Relaxed structures: Hf3ZrCN3

One point defect at a time was put into Hf3ZrCN3: N vacancy (site 2 of 3); Zr vacancy; B interstitial. The perfect cell has 32 atoms. Its lattice was held, and the atoms relaxed.

A neutral N vacancy (site 2 of 3) in Hf3ZrCN3 (Pmm2), 32-atom cell, relaxed in PBEsol (VASP):
{"group": "Fmm2", "cell": {"a": 9.052, "b": 12.839, "c": 12.857}, "sites": [["C", "16e", 0.2493, 0.1246, 0.1268], ["Hf", "8b", 0.25, 0.25, 0.2494], ["Hf", "8c", 0, 0.1249, 0.6247], ["Hf", "8c", 0, 0.1252, 0.3757], ["Hf", "8c", 0, 0.1287, 0.8716], ["Hf", "8c", 0, 0.1298, 0.129], ["Hf", "8d", 0.2494, 0, 0.248], ["N", "4a", 0, 0, 0.2529], ["N", "4a", 0, 0, 0.4989], ["N", "4a", 0, 0, 0.7514], ["N", "8c", 0, 0.2495, 0.4985], ["N", "8c", 0, 0.2496, 0.2514], ["N", "16e", 0.2494, 0.1249, 0.8724], ["Zr", "8b", 0.25, 0.25, 0.0019], ["Zr", "8d", 0.2465, 0, 0.5005]]}

A neutral Zr vacancy in Hf3ZrCN3 (Pmm2), 32-atom cell, relaxed in PBEsol (VASP):
{"group": "Fmm2", "cell": {"a": 9.052, "b": 12.839, "c": 12.857}, "sites": [["C", "8c", 0, 0.1252, 0.8771], ["C", "8c", 0, 0.1272, 0.379], ["Hf", "4a", 0, 0, 0.001], ["Hf", "4a", 0, 0, 0.495], ["Hf", "8c", 0, 0.2495, 0.4988], ["Hf", "16e", 0.245, 0.1227, 0.128], ["Hf", "16e", 0.2471, 0.123, 0.3727], ["N", "8b", 0.25, 0.25, 0.0026], ["N", "8b", 0.25, 0.25, 0.2484], ["N", "8c", 0, 0.1241, 0.6232], ["N", "8c", 0, 0.1288, 0.1185], ["N", "8d", 0.2457, 0, 0.7467], ["N", "8d", 0.2499, 0, 0.5025], ["Zr", "4a", 0, 0, 0.7522], ["Zr", "8c", 0, 0.247, 0.2521]]}

A neutral B interstitial in Hf3ZrCN3 (Pmm2), 32-atom cell, relaxed in PBEsol (VASP):
33
Lattice="-6.4196 4.5261 0 6.4196 4.5261 0 0 -4.5261 -6.4287" pbc="T T T"
N -0.006 -2.329 -6.371
Hf 0.024 -0.071 -6.425
Hf -3.195 -0.032 -6.418
N 0.035 2.197 -6.371
Hf 0.005 4.455 -6.425
Hf 3.224 -0.203 -6.255
N 3.224 2.172 -6.34
N -1.578 -0.074 -4.82
N 1.456 0.105 -4.811
Hf -4.931 2.114 -4.793
Hf -1.46 2.114 -4.793
Hf 1.644 2.235 -4.788
Hf 4.805 2.235 -4.788
N 1.607 4.452 -4.82
N -1.426 4.631 -4.811
N -3.195 3.063 -4.458
B -3.195 2.233 -3.241
N 0.046 2.199 -3.196
N 3.224 2.218 -3.184
N -0.017 6.725 -3.196
Zr 0.024 -0.066 -3.142
Zr 0.005 4.461 -3.142
Zr 3.224 4.455 -3.115
Zr -3.195 4.567 -3.097
Hf 1.59 2.21 -1.578
Hf -1.56 6.736 -1.578
Hf -1.6 2.189 -1.536
C -4.81 4.475 -1.525
C -1.58 4.475 -1.525
C 1.642 4.453 -1.498
C 4.807 4.453 -1.498
Hf 1.629 6.716 -1.536
N -3.195 6.614 -0.148
